Relaxed structures from a DFT study of interstitial Mg in TiO2 (I41/amd)

They can include metastable forms and reference structures, such as a clean host or a free molecule. Learned potentials proposed many of the starting structures, and made any amorphous part.

A periodic cell (MgO48Ti24, charge +2), relaxed in r2SCAN:
73
Lattice="0 0 9.58 -7.5551 7.5551 0 -9.4438 -1.8888 4.79" pbc="T T T"
Ti -3.727 2.835 1.182
Ti -7.463 6.691 1.183
O -9.45 6.462 1.544
O -5.624 2.812 1.586
O -7.564 6.62 3.15
O -7.536 2.779 3.153
O -3.76 2.806 3.173
O -11.338 6.613 3.153
Ti -5.692 -0.95 3.593
Ti -9.413 2.817 3.574
Ti -5.637 2.806 3.589
Ti -9.468 6.596 3.576
O -9.43 0.942 3.981
O -5.648 0.928 3.988
O -1.878 0.912 3.979
O -13.186 4.707 3.979
O -9.423 4.704 4.013
O -5.67 4.705 3.976
O -5.668 -0.958 5.567
O -9.477 -0.934 5.573
O -13.212 2.822 5.561
O -9.441 2.837 5.567
O -5.679 2.819 5.565
O -9.465 6.576 5.566
Ti -13.216 4.719 5.93
Ti -5.656 4.699 5.927
Ti -5.66 0.932 5.977
Ti -1.901 0.889 5.972
Ti -9.424 0.965 5.972
Ti -9.435 4.702 6.013
O -7.55 0.939 6.375
O -3.776 0.946 6.376
O -11.315 0.954 6.382
O -15.09 4.727 6.362
O -11.326 4.71 6.395
O -7.554 4.717 6.394
O -5.61 4.708 7.949
O -9.432 0.938 7.958
O -5.66 0.918 7.958
O -1.889 0.893 7.959
O -13.267 4.699 7.953
O -9.437 4.703 8.12
Ti -11.457 4.702 8.317
Ti -7.42 4.712 8.317
Ti -11.315 0.923 8.36
Ti -7.549 0.936 8.351
Ti -3.777 0.918 8.355
Ti -15.154 4.722 8.384
O -7.552 -0.958 8.778
O -11.345 2.81 8.781
O -7.502 2.818 8.783
O -3.751 2.812 8.775
O -11.361 6.591 8.784
O -7.516 6.603 8.784
Mg -9.444 4.71 10.242
O -11.377 4.702 10.349
O -7.512 4.712 10.348
O -11.31 0.904 10.362
O -7.585 0.917 10.365
O -3.757 0.939 10.364
O -15.134 4.702 10.355
Ti -7.6 -0.977 10.763
Ti -11.417 2.724 10.758
Ti -7.437 2.734 10.767
Ti -11.447 6.677 10.771
O -9.43 2.958 11.128
O -9.455 -0.965 11.173
O -5.703 -0.941 11.166
O -13.232 2.809 11.15
O -11.313 2.781 12.727
O -7.56 -0.965 12.756
Ti -9.457 -0.954 13.15
Ti -13.167 2.798 13.178

A periodic cell (MgO96Ti48, charge +2), relaxed in r2SCAN:
145
Lattice="0 -7.5551 9.58 0 7.5551 9.58 -11.3326 -7.5551 0" pbc="T T T"
O -3.812 -2.834 0.8
Ti -11.224 -8.412 1.211
Ti -7.604 -4.727 1.195
O -1.89 -1.072 1.548
O -5.704 -4.729 1.603
O -11.329 -8.451 3.17
O -3.783 -4.771 3.17
O -7.564 -4.718 3.193
O -3.784 -0.895 3.169
Ti -9.425 -8.495 3.612
Ti -9.453 -4.729 3.608
Ti -5.688 -4.728 3.613
Ti -1.893 -0.924 3.588
O -9.438 -6.609 4.005
O -5.674 -6.615 4.005
O -5.638 -2.834 3.988
O -1.889 -2.834 3.955
O -1.889 0.959 3.999
O -1.891 -4.72 5.549
O -1.891 -0.947 5.548
O -9.443 -8.5 5.578
O -9.456 -4.723 5.593
O -5.672 -4.723 5.578
O -5.673 -0.945 5.577
O -1.892 2.835 5.625
Ti -9.464 -10.389 5.97
Ti -9.441 -6.612 5.995
Ti -5.675 -6.614 5.995
Ti -9.393 -2.835 5.963
Ti -5.647 -2.835 5.968
Ti -1.889 -2.834 5.953
Ti -5.676 0.944 5.995
Ti -1.892 0.946 5.992
O -7.558 -6.612 6.395
O -3.78 -6.594 6.397
O -11.33 -2.834 6.427
O -7.536 -2.835 6.382
O -3.769 -2.833 6.38
O -0.011 -2.833 6.381
O -3.781 0.926 6.396
O -0.003 0.926 6.396
O -9.468 -10.39 7.964
O -9.445 -6.613 7.978
O -5.671 -6.61 7.978
O -1.892 -6.63 7.977
O -9.384 -2.834 7.973
O -5.645 -2.834 7.962
O -1.89 -2.835 7.952
O -5.671 0.943 7.977
O -1.892 0.961 7.976
O -1.889 4.721 8.166
Ti -11.2 -2.833 8.337
Ti -7.62 -10.389 8.394
Ti -7.559 -6.611 8.386
Ti -3.782 -6.604 8.366
Ti -7.493 -2.833 8.393
Ti -3.761 -2.833 8.371
Ti -0.021 -2.834 8.371
Ti -7.559 0.944 8.386
Ti -3.782 0.938 8.365
Ti -0.003 0.938 8.366
O -7.579 -8.501 8.793
O -3.828 -8.496 8.801
O -11.285 -4.727 8.8
O -7.534 -4.722 8.793
O -3.771 -4.721 8.795
O -0.009 -4.722 8.796
O -11.285 -0.941 8.801
O -7.533 -0.946 8.792
O -3.77 -0.947 8.795
O -0.009 -0.947 8.795
O -3.827 2.828 8.801
Mg -1.889 4.72 10.28
O -7.591 -10.389 10.374
O -7.557 -6.612 10.373
O -3.755 -6.594 10.384
O -0.028 -6.594 10.384
O -11.299 -2.834 10.379
O -7.523 -2.834 10.373
O -3.779 -2.834 10.367
O -0.002 -2.834 10.368
O -7.557 0.943 10.373
O -3.756 0.926 10.383
O -0.026 0.925 10.383
Ti -7.605 -8.499 10.774
Ti -3.89 -8.413 10.79
Ti -11.221 -4.811 10.789
Ti -7.507 -4.726 10.774
Ti -3.762 -4.7 10.788
Ti -0.016 -4.699 10.789
Ti -3.763 -0.97 10.788
Ti -0.017 -0.97 10.788
Ti -7.508 -0.944 10.775
Ti -3.888 2.743 10.791
O -1.89 2.958 11.128
O -9.462 -12.29 11.195
O -9.462 -8.489 11.195
O -5.705 -8.495 11.183
O -9.408 -4.731 11.183
O -5.651 -4.734 11.195
O -1.89 -4.695 11.209
O -1.89 -0.972 11.209
O -9.409 -0.938 11.183
O -5.651 -0.934 11.194
O -11.329 -4.771 12.749
O -7.565 -8.505 12.773
O -7.548 -4.717 12.773
O -3.773 -4.702 12.78
O -0.006 -4.702 12.78
O -7.548 -0.952 12.773
O -3.773 -0.967 12.78
O -0.006 -0.966 12.78
Ti -9.455 -8.494 13.188
Ti -5.691 -8.494 13.193
Ti -9.423 -4.727 13.192
Ti -5.659 -4.728 13.188
Ti -1.89 -4.706 13.206
Ti -1.891 -0.96 13.206
Ti -5.66 -0.939 13.187
Ti -1.888 2.814 13.168
O -9.431 -10.389 13.589
O -9.439 -6.615 13.585
O -5.673 -6.608 13.585
O -9.472 -2.834 13.569
O -5.679 -2.834 13.59
O -1.89 0.929 13.579
O -1.889 -2.834 13.665
O -9.456 -8.501 15.173
O -9.442 -4.723 15.158
O -5.66 -4.723 15.173
O -5.659 -0.946 15.173
O -1.891 -0.948 15.205
Ti -5.718 -2.835 15.545
Ti -9.441 -6.613 15.575
Ti -1.889 -2.834 15.639
Ti -1.892 0.94 15.572
O -7.558 -6.612 15.975
O -7.577 -2.833 15.964
O -3.783 -2.834 16.008
O -0.003 0.961 15.977
O -9.445 -6.61 17.558
O -5.728 -2.835 17.555
Ti -3.913 -2.834 17.918
Ti -0.003 0.951 17.946
O -7.579 -4.722 18.373

A periodic cell (MgO48Ti24, charge +2), relaxed in r2SCAN:
73
Lattice="0 0 9.58 -7.5551 7.5551 0 -9.4438 -1.8888 4.79" pbc="T T T"
Ti -3.74 2.878 1.193
Ti -7.447 6.726 1.195
O -5.637 2.844 1.595
O -9.45 6.597 1.575
O -7.546 2.787 3.164
O -3.771 2.828 3.181
O -11.341 6.641 3.165
O -7.553 6.632 3.163
Ti -5.678 -0.937 3.604
Ti -9.437 2.786 3.599
Ti -5.658 2.827 3.602
Ti -9.457 6.648 3.606
O -9.437 4.72 3.919
O -9.45 0.938 3.999
O -5.656 0.944 4
O -1.872 0.949 3.999
O -13.19 4.728 3.996
O -5.679 4.716 3.995
O -9.443 -0.91 5.59
O -5.677 -0.939 5.581
O -13.222 2.848 5.573
O -5.683 2.833 5.579
O -9.45 2.853 5.565
O -9.463 6.592 5.566
Ti -5.666 0.946 5.985
Ti -1.904 0.913 5.995
Ti -9.43 0.974 6.001
Ti -13.193 4.741 5.968
Ti -9.443 4.718 5.996
Ti -5.695 4.706 5.964
O -11.323 0.97 6.393
O -7.555 0.965 6.388
O -3.781 0.953 6.389
O -15.081 4.735 6.38
O -11.322 4.736 6.404
O -7.571 4.731 6.404
O -5.666 0.937 7.968
O -1.893 0.908 7.972
O -9.44 0.954 7.972
O -13.232 4.709 7.974
O -9.443 4.716 8.041
O -5.656 4.718 7.971
Ti -7.55 0.935 8.363
Ti -11.332 0.95 8.367
Ti -3.782 0.959 8.361
Ti -15.126 4.722 8.393
Ti -11.387 4.733 8.366
Ti -7.503 4.714 8.367
O -7.549 -0.951 8.784
O -11.349 2.827 8.803
O -7.515 2.825 8.8
O -3.761 2.84 8.783
O -11.362 6.62 8.803
O -7.525 6.618 8.805
O -11.356 0.913 10.38
O -7.561 0.915 10.371
O -3.788 0.981 10.374
O -15.141 4.713 10.365
O -11.325 4.723 10.388
O -7.574 4.724 10.387
Ti -7.594 -0.984 10.774
Ti -11.447 2.724 10.769
Ti -7.441 2.718 10.774
Mg -9.448 4.725 10.767
Ti -11.449 6.735 10.773
O -9.459 -0.94 11.182
O -5.7 -0.937 11.175
O -13.256 2.843 11.167
O -9.445 2.853 11.156
O -11.338 2.803 12.74
O -7.561 -0.955 12.761
Ti -9.449 -0.954 13.154
Ti -13.209 2.839 13.181

A periodic cell (MgO48Ti24, charge +2), relaxed in HSE06:
73
Lattice="0 0 9.58 -7.5551 7.5551 0 -9.4438 -1.8888 4.79" pbc="T T T"
Ti -3.728 2.834 1.184
Ti -7.454 6.693 1.179
O -5.628 2.81 1.598
O -9.446 6.459 1.551
O -7.543 2.783 3.14
O -11.335 6.619 3.138
O -7.557 6.623 3.136
O -3.764 2.809 3.162
Ti -5.692 -0.947 3.591
Ti -9.418 2.818 3.578
Ti -5.64 2.806 3.589
Ti -9.465 6.596 3.579
O -9.434 0.946 3.992
O -5.654 0.929 3.998
O -1.879 0.91 3.99
O -13.191 4.709 3.994
O -9.43 4.705 4.02
O -5.672 4.705 3.993
O -13.207 2.822 5.549
O -5.668 -0.96 5.553
O -9.465 -0.939 5.56
O -9.439 2.835 5.559
O -5.674 2.818 5.552
O -9.459 6.578 5.556
Ti -13.22 4.719 5.93
Ti -5.655 4.696 5.931
Ti -5.66 0.93 5.975
Ti -1.898 0.891 5.972
Ti -9.425 0.962 5.972
Ti -9.436 4.703 6.004
O -11.318 0.949 6.392
O -7.551 0.936 6.388
O -3.774 0.939 6.387
O -15.093 4.727 6.373
O -11.326 4.709 6.414
O -7.557 4.712 6.417
O -9.434 0.941 7.946
O -5.661 0.921 7.943
O -1.889 0.9 7.945
O -13.255 4.7 7.941
O -5.621 4.707 7.941
O -9.437 4.703 8.111
Ti -11.457 4.705 8.323
Ti -7.42 4.71 8.329
Ti -11.318 0.92 8.357
Ti -7.551 0.933 8.351
Ti -3.777 0.923 8.352
Ti -15.146 4.723 8.384
O -7.555 -0.96 8.789
O -11.353 2.808 8.794
O -7.5 2.813 8.794
O -3.756 2.817 8.789
O -11.367 6.595 8.793
O -7.515 6.606 8.794
Mg -9.439 4.71 10.244
O -11.314 0.908 10.348
O -15.132 4.701 10.34
O -11.361 4.701 10.343
O -7.519 4.71 10.344
O -7.575 0.921 10.353
O -3.76 0.937 10.352
Ti -7.595 -0.977 10.76
Ti -11.425 2.717 10.758
Ti -7.43 2.729 10.767
Ti -11.449 6.682 10.768
O -9.433 2.96 11.134
O -9.451 -0.965 11.181
O -5.696 -0.943 11.176
O -13.231 2.803 11.161
O -7.559 -0.962 12.741
O -11.321 2.782 12.716
Ti -9.456 -0.951 13.146
Ti -13.178 2.801 13.178

A periodic cell (MgO48Ti24, charge +1, net moment 1 μB), relaxed in HSE06:
73
Lattice="0 0 9.58 -7.5551 7.5551 0 -9.4438 -1.8888 4.79" pbc="T T T"
Ti -3.73 2.838 1.184
Ti -7.454 6.695 1.183
O -9.45 6.459 1.549
O -5.633 2.814 1.597
O -7.548 2.781 3.141
O -11.339 6.621 3.137
O -7.565 6.627 3.138
O -3.769 2.814 3.164
Ti -5.684 -0.947 3.598
Ti -9.414 2.818 3.586
Ti -5.635 2.807 3.596
Ti -9.457 6.597 3.585
O -9.441 0.94 3.986
O -5.661 0.926 3.991
O -1.888 0.914 3.984
O -13.194 4.705 3.99
O -9.437 4.704 4.014
O -5.686 4.705 3.991
O -13.201 2.815 5.548
O -5.658 -0.962 5.552
O -9.457 -0.942 5.561
O -9.427 2.829 5.557
O -5.663 2.818 5.553
O -9.446 6.582 5.556
Ti -13.22 4.722 5.938
Ti -5.665 4.693 5.932
Ti -5.667 0.93 5.975
Ti -1.905 0.892 5.969
Ti -9.426 0.966 5.974
Ti -9.442 4.706 6.003
O -11.323 0.947 6.392
O -7.551 0.931 6.386
O -3.767 0.931 6.386
O -15.097 4.725 6.372
O -11.324 4.703 6.413
O -7.548 4.704 6.417
O -9.437 0.948 7.949
O -5.658 0.923 7.948
O -1.884 0.896 7.947
O -13.259 4.704 7.947
O -5.616 4.705 7.946
O -9.436 4.704 8.122
Ti -7.549 0.93 8.345
Ti -3.774 0.922 8.346
Ti -11.453 4.703 8.316
Ti -7.42 4.706 8.324
Ti -11.315 0.92 8.355
Ti -15.14 4.719 8.383
O -7.566 -0.954 8.788
O -11.361 2.812 8.792
O -7.502 2.818 8.793
O -3.755 2.813 8.786
O -11.37 6.597 8.792
O -7.516 6.603 8.794
Mg -9.441 4.712 10.245
O -11.31 0.911 10.35
O -15.125 4.706 10.34
O -11.362 4.706 10.344
O -7.52 4.707 10.345
O -7.572 0.925 10.353
O -3.758 0.936 10.352
Ti -7.6 -0.98 10.756
Ti -11.431 2.719 10.755
Ti -7.434 2.73 10.768
Ti -11.452 6.683 10.767
O -9.432 2.964 11.133
O -9.444 -0.965 11.182
O -5.696 -0.94 11.176
O -13.227 2.801 11.162
O -7.558 -0.965 12.742
O -11.32 2.782 12.715
Ti -9.448 -0.953 13.147
Ti -13.174 2.803 13.18

A periodic cell (MgO48Ti24, charge +2), relaxed in DD-RSH-CAM:
73
Lattice="0 0 9.58 -7.5551 7.5551 0 -9.4438 -1.8888 4.79" pbc="T T T"
Ti -3.731 2.834 1.182
Ti -7.452 6.694 1.178
O -5.633 2.81 1.605
O -9.442 6.453 1.556
O -7.544 2.781 3.13
O -11.332 6.625 3.129
O -7.555 6.628 3.127
O -3.767 2.809 3.15
Ti -5.687 -0.948 3.592
Ti -9.42 2.817 3.576
Ti -5.642 2.805 3.59
Ti -9.462 6.597 3.578
O -9.435 0.944 4.002
O -5.657 0.928 4.008
O -1.881 0.912 4.001
O -13.194 4.707 4.004
O -9.433 4.705 4.033
O -5.673 4.705 4.003
O -5.667 -0.96 5.543
O -13.205 2.822 5.539
O -9.438 2.836 5.546
O -5.668 2.818 5.542
O -9.453 6.578 5.545
O -9.451 -0.938 5.552
Ti -13.215 4.72 5.932
Ti -5.659 4.696 5.931
Ti -5.661 0.931 5.977
Ti -1.897 0.892 5.973
Ti -9.426 0.963 5.974
Ti -9.436 4.704 6.005
O -11.32 0.943 6.4
O -7.551 0.938 6.397
O -3.774 0.931 6.396
O -15.09 4.726 6.381
O -11.321 4.711 6.423
O -7.559 4.709 6.423
O -9.436 0.943 7.937
O -5.661 0.923 7.933
O -1.886 0.903 7.937
O -13.256 4.702 7.932
O -5.621 4.706 7.931
O -9.438 4.704 8.117
Ti -7.551 0.935 8.349
Ti -3.776 0.922 8.35
Ti -11.454 4.705 8.324
Ti -7.424 4.708 8.325
Ti -11.321 0.922 8.356
Ti -15.146 4.723 8.386
O -7.558 -0.958 8.8
O -11.367 2.807 8.802
O -7.494 2.814 8.803
O -3.758 2.814 8.798
O -11.377 6.597 8.803
O -7.505 6.604 8.803
O -11.324 0.908 10.34
O -7.565 0.92 10.344
O -3.767 0.938 10.344
O -15.128 4.701 10.331
O -11.35 4.703 10.331
Mg -9.441 4.708 10.258
O -7.534 4.71 10.328
Ti -7.593 -0.977 10.762
Ti -11.427 2.718 10.756
Ti -7.435 2.729 10.767
Ti -11.445 6.683 10.769
O -9.436 2.964 11.139
O -9.449 -0.964 11.191
O -5.692 -0.946 11.184
O -13.233 2.801 11.169
O -7.554 -0.96 12.732
O -11.323 2.779 12.706
Ti -9.451 -0.953 13.146
Ti -13.177 2.8 13.179

A periodic cell (MgO48Ti24, charge +1, net moment 1 μB), relaxed in DD-RSH-CAM:
73
Lattice="0 0 9.58 -7.5551 7.5551 0 -9.4438 -1.8888 4.79" pbc="T T T"
Ti -3.734 2.843 1.181
Ti -7.453 6.694 1.171
O -9.446 6.471 1.538
O -5.637 2.811 1.605
O -7.542 2.764 3.13
O -3.778 2.828 3.147
O -11.336 6.641 3.133
O -7.562 6.642 3.129
Ti -5.674 -0.953 3.592
Ti -9.416 2.803 3.58
Ti -5.637 2.808 3.593
Ti -9.445 6.605 3.58
O -9.435 0.901 3.962
O -5.658 0.928 4.008
O -1.885 0.958 3.959
O -13.173 4.71 4.015
O -9.431 4.707 3.971
O -5.699 4.702 4.012
O -9.451 -0.956 5.541
O -5.673 -0.956 5.545
O -13.21 2.818 5.546
O -9.42 2.757 5.493
O -5.656 2.811 5.543
O -9.433 6.657 5.49
Ti -9.425 0.962 5.947
Ti -5.666 0.931 5.98
Ti -1.901 0.9 5.952
Ti -13.212 4.727 5.96
Ti -9.47 4.711 5.982
Ti -5.684 4.691 5.961
O -11.326 0.939 6.392
O -7.545 0.92 6.395
O -3.773 0.935 6.396
O -15.1 4.716 6.393
O -11.387 4.714 6.465
O -7.497 4.696 6.452
O -5.66 0.927 7.929
O -1.887 0.881 7.924
O -9.434 0.972 7.925
O -13.282 4.709 7.968
O -5.603 4.706 7.965
O -9.449 4.705 8.189
Ti -11.313 0.932 8.342
Ti -7.551 0.93 8.343
Ti -3.769 0.92 8.344
Ti -11.441 4.705 8.345
Ti -7.44 4.695 8.327
Ti -15.146 4.709 8.398
O -7.571 -0.952 8.799
O -11.392 2.815 8.802
O -7.481 2.803 8.801
O -3.744 2.811 8.801
O -11.393 6.612 8.806
O -7.49 6.596 8.799
O -11.318 0.923 10.332
O -7.559 0.918 10.344
O -3.77 0.944 10.347
O -15.124 4.707 10.335
O -11.35 4.712 10.35
Mg -9.441 4.706 10.306
O -7.536 4.699 10.34
Ti -7.591 -0.979 10.762
Ti -11.433 2.72 10.758
Ti -7.438 2.723 10.769
Ti -11.442 6.698 10.773
O -9.433 2.944 11.122
O -9.438 -0.956 11.183
O -5.688 -0.946 11.185
O -13.226 2.807 11.186
O -7.544 -0.978 12.726
O -11.317 2.77 12.711
Ti -9.445 -0.97 13.13
Ti -13.173 2.807 13.186
